Relaxed structures: TiSi2

The amount of Cd in TiSi2 was varied, by putting it in place of one Si atom in cells of 48, 24 and 6 atoms. In each cell the atoms and the lattice relaxed.

TiSi2 (Fddd), relaxed in rSCAN (VASP):
{"group": "Fddd", "origin": 2, "cell": {"a": 4.783, "b": 8.245, "c": 8.508}, "sites": [["Si", "16f", 0.125, 0.2877, 0.125], ["Ti", "8b", 0.125, 0.125, 0.625]]}

Cd substituting for Si in TiSi2 (Fddd), 3.12% Cd, relaxed in r2SCAN (our DFT code):
48
Lattice="4.8057 8.2708 0.0011 -4.8057 8.2708 -0.0011 -4.8038 0 8.5671" pbc="T T T"
Si 2.403 5.481 0.004
Si 0.012 6.923 0.002
Ti 2.405 8.263 0.009
Si 0.002 9.6 0.002
Si -2.416 11.024 0.018
Ti 0 12.402 0.006
Si 0.016 15.218 0.016
Ti -1.256 2.101 2.13
Si -1.195 4.864 2.141
Ti -3.604 6.114 2.141
Ti 1.202 6.213 2.142
Si -1.209 7.547 2.121
Cd -3.604 8.982 2.141
Si 1.202 8.996 2.142
Si -3.604 11.747 2.141
Si 1.202 11.661 2.142
Si -1.207 13.135 2.143
Ti -1.146 10.372 2.154
Si -1.193 15.818 2.163
Si -2.404 1.329 4.281
Ti -2.402 4.131 4.278
Si -4.811 5.466 4.291
Si 0.001 5.481 4.281
Si -2.418 6.948 4.268
Ti -0.002 8.263 4.275
Si -4.792 11.024 4.264
Si 0.006 11.061 4.296
Ti -2.404 12.41 4.285
Si -2.414 15.193 4.282
Ti -4.848 8.234 4.382
Si -2.344 9.646 4.362
Ti -3.596 2.079 6.416
Si -3.591 4.861 6.432
Ti -6.006 6.225 6.425
Ti -1.2 6.205 6.426
Si -3.584 7.553 6.446
Si -6.006 9.028 6.425
Si -1.2 8.976 6.426
Ti -3.609 10.349 6.435
Si -6.006 11.691 6.425
Si -1.2 11.695 6.426
Si -3.614 13.131 6.419
Si -3.622 15.824 6.405
Si -4.861 1.375 8.489
Ti -7.164 8.234 8.468
Ti -4.802 4.139 8.565
Si -7.201 5.466 8.559
Si -2.406 11.061 8.556

Cd substituting for Si in TiSi2 (Fddd), 3.12% Cd, relaxed in PBEsol (our DFT code):
48
Lattice="4.7846 8.2175 0.0008 -4.7846 8.2175 -0.0008 -4.7831 0 8.5432" pbc="T T T"
Si 2.394 5.456 0.004
Si 0.011 6.868 0.002
Ti 2.395 8.21 0.008
Si 0.001 9.549 0.002
Si -2.403 10.947 0.015
Ti 0 12.322 0.004
Si 0.014 15.106 0.013
Ti -1.249 2.086 2.124
Si -1.192 4.822 2.135
Ti -3.588 6.079 2.135
Ti 1.197 6.172 2.136
Si -1.205 7.51 2.117
Cd -3.588 8.925 2.135
Si 1.197 8.926 2.136
Ti -1.143 10.303 2.148
Si 1.197 11.598 2.136
Si -3.588 11.671 2.135
Si -1.199 13.04 2.137
Si -1.187 15.728 2.155
Si -2.392 1.332 4.27
Ti -2.392 4.104 4.267
Si -4.789 5.443 4.279
Si -0.001 5.456 4.268
Si -2.406 6.889 4.259
Ti -0.002 8.21 4.264
Si -2.341 9.59 4.342
Si -4.773 10.947 4.255
Si 0.007 10.98 4.283
Ti -2.394 12.33 4.273
Si -2.402 15.086 4.27
Ti -4.825 8.181 4.366
Ti -3.581 2.064 6.398
Si -3.577 4.819 6.413
Ti -5.98 6.183 6.407
Ti -1.195 6.165 6.408
Si -3.571 7.515 6.428
Si -1.195 8.912 6.408
Si -5.98 8.957 6.407
Ti -3.594 10.282 6.417
Si -5.98 11.625 6.407
Si -1.195 11.629 6.408
Si -3.598 13.036 6.401
Si -3.604 15.733 6.387
Ti -7.134 8.181 8.448
Si -4.833 1.372 8.473
Ti -4.781 4.113 8.542
Si -7.171 5.443 8.535
Si -2.397 10.98 8.532

Cd substituting for Si in TiSi2 (Fddd), 3.12% Cd, relaxed in HSE06 (our DFT code):
48
Lattice="4.7998 8.2645 0.0017 -4.7998 8.2645 -0.0017 -4.7967 0 8.5244" pbc="T T T"
Ti 0.003 4.135 0
Si 2.402 5.491 0.005
Si 0.013 6.905 0.003
Ti 2.403 8.254 0.01
Si 0.002 9.604 0.001
Si -2.412 11.002 0.017
Ti 0 12.393 0.006
Si 0.018 15.194 0.016
Ti -1.257 2.102 2.119
Si -1.195 4.847 2.13
Ti -3.599 6.104 2.13
Ti 1.201 6.207 2.132
Si -1.21 7.556 2.111
Cd -3.599 8.972 2.13
Si 1.201 8.975 2.132
Ti -1.142 10.367 2.144
Si -3.599 11.742 2.13
Si 1.201 11.661 2.132
Si -1.204 13.111 2.132
Si -1.188 15.821 2.152
Si -2.416 6.93 4.246
Si -4.786 11.002 4.243
Si -2.4 1.339 4.261
Ti -2.398 4.128 4.256
Si -4.805 5.473 4.27
Si 0 5.491 4.259
Ti -0.002 8.254 4.254
Si -2.34 9.649 4.338
Si 0.008 11.039 4.275
Ti -2.402 12.399 4.262
Si -2.412 15.17 4.259
Ti -4.845 8.222 4.364
Ti -3.591 2.079 6.384
Si -3.584 4.846 6.401
Ti -5.997 6.228 6.392
Ti -1.198 6.203 6.394
Si -3.579 7.564 6.415
Si -5.997 9.006 6.392
Si -1.198 8.96 6.394
Ti -3.604 10.343 6.402
Si -5.997 11.696 6.392
Si -1.198 11.704 6.394
Si -3.611 13.111 6.386
Si -3.616 15.828 6.372
Si -4.855 1.384 8.448
Ti -7.15 8.222 8.421
Si -7.19 5.473 8.515
Si -2.403 11.039 8.513

Cd substituting for Si in TiSi2 (Fddd), 6.25% Cd, relaxed in r2SCAN (our DFT code):
24
Lattice="-4.8345 4.1543 4.3025 4.8345 4.1543 -4.3025 -4.8381 4.1543 -4.3065" pbc="T T T"
Si -1.205 7.595 -6.428
Si 0.002 5.486 -4.302
Si -2.446 6.896 -4.28
Ti -4.829 8.305 -4.308
Si -2.424 9.641 -4.308
Si -4.817 11.149 -4.273
Ti -0.057 8.26 -4.206
Ti 1.208 2.086 -2.152
Si -1.216 3.441 -2.182
Cd -3.628 4.878 -2.154
Si 1.208 4.874 -2.152
Ti -6.111 6.277 -2.163
Si -3.628 7.622 -2.154
Si -6.02 9.039 -2.161
Ti -3.628 10.324 -2.154
Ti -1.145 6.277 -2.144
Si -1.237 9.039 -2.146
Si -0.075 1.383 -0.079
Ti -7.199 8.26 -0.101
Si -2.439 2.84 -0.035
Si -4.81 6.896 -0.027
Ti -2.427 8.305 0
Si -2.343 5.537 0.078
Si -3.626 3.453 2.151

Cd substituting for Si in TiSi2 (Fddd), 6.25% Cd, relaxed in PBEsol (our DFT code):
24
Lattice="-4.8116 4.1253 4.2914 4.8116 4.1253 -4.2914 -4.8132 4.1253 -4.2932" pbc="T T T"
Si -1.198 7.552 -6.412
Ti 2.397 4.123 -4.29
Si 0.002 5.458 -4.29
Si -2.429 6.844 -4.272
Ti -4.805 8.249 -4.295
Si -2.409 9.583 -4.295
Si -4.792 11.056 -4.263
Ti -0.054 8.205 -4.198
Si -1.21 3.427 -2.173
Ti -6.078 6.23 -2.156
Si -5.992 8.967 -2.156
Ti 1.203 2.069 -2.146
Cd -3.61 4.842 -2.147
Si 1.203 4.83 -2.146
Ti -1.141 6.23 -2.138
Si -3.61 7.569 -2.147
Si -1.227 8.967 -2.137
Ti -3.61 10.253 -2.147
Si -0.066 1.382 -0.07
Ti -7.166 8.205 -0.096
Si -2.427 2.805 -0.03
Si -4.79 6.844 -0.022
Si -2.34 5.507 0.069
Si -3.609 3.439 2.145

Cd substituting for Si in TiSi2 (Fddd), 6.25% Cd, relaxed in HSE06 (our DFT code):
24
Lattice="-4.8345 4.1535 4.2755 4.8345 4.1535 -4.2755 -4.8398 4.1535 -4.2815" pbc="T T T"
Si -1.202 7.615 -6.39
Si 0.001 5.503 -4.277
Si -2.448 6.874 -4.256
Ti -4.828 8.3 -4.281
Si -2.425 9.656 -4.282
Ti -0.063 8.251 -4.175
Si -4.816 11.128 -4.247
Si -1.221 3.462 -2.168
Ti 1.208 2.088 -2.139
Cd -3.629 4.876 -2.141
Si 1.208 4.855 -2.139
Ti -6.115 6.284 -2.149
Ti -1.144 6.284 -2.134
Si -3.629 7.624 -2.141
Si -6.017 9.019 -2.149
Si -1.242 9.019 -2.134
Ti -3.629 10.318 -2.141
Si -0.081 1.395 -0.078
Ti -7.195 8.251 -0.107
Si -2.443 2.821 -0.036
Si -4.81 6.874 -0.027
Ti -2.43 8.3 -0.002
Si -2.337 5.549 0.077
Si -3.627 3.484 2.137

Cd substituting for Si in TiSi2 (Fddd), 25% Cd, relaxed in r2SCAN (our DFT code):
6
Lattice="2.4912 4.2392 0.0077 -2.4912 4.2392 -0.0077 -2.4776 0 4.4412" pbc="T T T"
Si 0 1.37 0
Ti 0 4.116 0
Si 0 7.031 0
Ti -1.239 2.158 2.221
Cd -1.239 5.033 2.221
Si -1.239 7.847 2.221

Cd substituting for Si in TiSi2 (Fddd), 25% Cd, relaxed in PBEsol (our DFT code):
6
Lattice="2.4739 4.2012 0.0056 -2.4739 4.2012 -0.0056 -2.464 0 4.4266" pbc="T T T"
Si 0 1.369 0
Ti 0 4.091 0
Si 0 6.964 0
Ti -1.232 2.133 2.213
Cd -1.232 4.981 2.213
Si -1.232 7.769 2.213

Cd substituting for Si in TiSi2 (Fddd), 25% Cd, relaxed in LDA (VASP):
6
Lattice="2.4576 4.1777 0.0035 -2.4576 4.1777 -0.0035 -2.4515 0 4.402" pbc="T T T"
Si 0 1.374 0
Ti 0 4.074 0
Si 0 6.921 0
Ti -1.226 2.117 2.201
Cd -1.226 4.945 2.201
Si -1.226 7.724 2.201

Cd substituting for Si in TiSi2 (Fddd), 25% Cd, relaxed in rSCAN (VASP):
6
Lattice="2.4925 4.2476 0.0062 -2.4925 4.2476 -0.0062 -2.4815 0 4.4397" pbc="T T T"
Si 0 1.383 0
Ti 0 4.125 0
Si 0 7.041 0
Ti -1.241 2.161 2.22
Cd -1.241 5.038 2.22
Si -1.241 7.862 2.22

Cd substituting for Si in TiSi2 (Fddd), 25% Cd, relaxed in HSE06 (our DFT code):
6
Lattice="2.4937 4.242 0.0096 -2.4937 4.242 -0.0096 -2.4766 0 4.4107" pbc="T T T"
Si 0 1.38 0
Ti 0 4.102 0
Si 0 7.011 0
Ti -1.238 2.171 2.205
Cd -1.238 5.04 2.205
Si -1.238 7.869 2.205
